Li2ScGaTe4 (I-4)

Li2ScGaTe4 was built from Li2InGaTe4 (I-4) by replacing In by Sc.

How was it computed?
r2SCAN: meta-GGA DFT (our DFT code), gave the structure
HSE06: hybrid DFT (our DFT code), at the r2SCAN geometry
PBEsol: plane-wave DFT (our DFT code), relaxed for itself

Computing times, on virtual CPUs of a shared AMD EPYC server
Method | k-points | One run
r2SCAN (our DFT code) | 6×6×6 | 89 s on 1 CPU
PBEsol (our DFT code) | 6×6×6 | 54 s on 1 CPU
SCAN+rVV10 (VASP) | 6×6×6 | not given
DD-PBE0 (VASP) | 3×3×3 | not given
HSE06 (our DFT code) | 3×3×3 | 68 s on 1 CPU
One run is the wall time to compute the 8-atom cell from scratch, at fixed geometry with those k-points, plus any analysis of its bands, orbitals and charges, which differs between methods. One run of DD-PBE0 (VASP) leaves out the run for its permittivity. Semilocal runs correct the energies, forces and stresses of HSE06 (our DFT code) for a coarse k-mesh, and a single run's time leaves them out.

Spin-orbit coupling is left out of the properties listed below, though the crystal holds Te. The HSE06 k-mesh is coarse, which can put its gap about 0.05 eV off.

What does the calculation predict?
Property | Method and value
Band gap (eV) | r2SCAN gives 1.71, HSE06 gives 2.23, PBEsol gives 1.37
Formation energy (eV/atom) | r2SCAN gives −0.965, PBEsol gives −0.753
Volume per atom (Å³) | r2SCAN gives 32.10, PBEsol gives 31.12
Mean static permittivity | r2SCAN gives 8.8, PBEsol gives 9.7
Bulk modulus (GPa) | PBEsol gives 27
Harmonic-mean electron mass (m_e) | r2SCAN gives 0.615, HSE06 gives 0.570, PBEsol gives 0.588

In r2SCAN the gap is indirect; the valence edge is mainly Te p; the conduction edge is mainly Sc d and Ga s.

What is known of its stability?
At 0 K, r2SCAN finds no imaginary vibration at the zone centre.

Where are the atoms?
The crystal is tetragonal (I-4). Its primitive cell in JSON:
{"lattice_angstrom": [[-3.2188, 3.2188, 6.1967], [3.2188, -3.2188, 6.1967], [3.2188, 3.2188, -6.1967]], "species": ["Li", "Li", "Ga", "Sc", "Te", "Te", "Te", "Te"], "fractional": [[0.0, 0.0, 0.0], [0.25, 0.75, 0.5], [0.75, 0.25, 0.5], [0.5, 0.5, 0.0], [0.6354, 0.1323, 0.0248], [0.8677, 0.8926, 0.5031], [0.1074, 0.6105, 0.9752], [0.3895, 0.3646, 0.4969]]}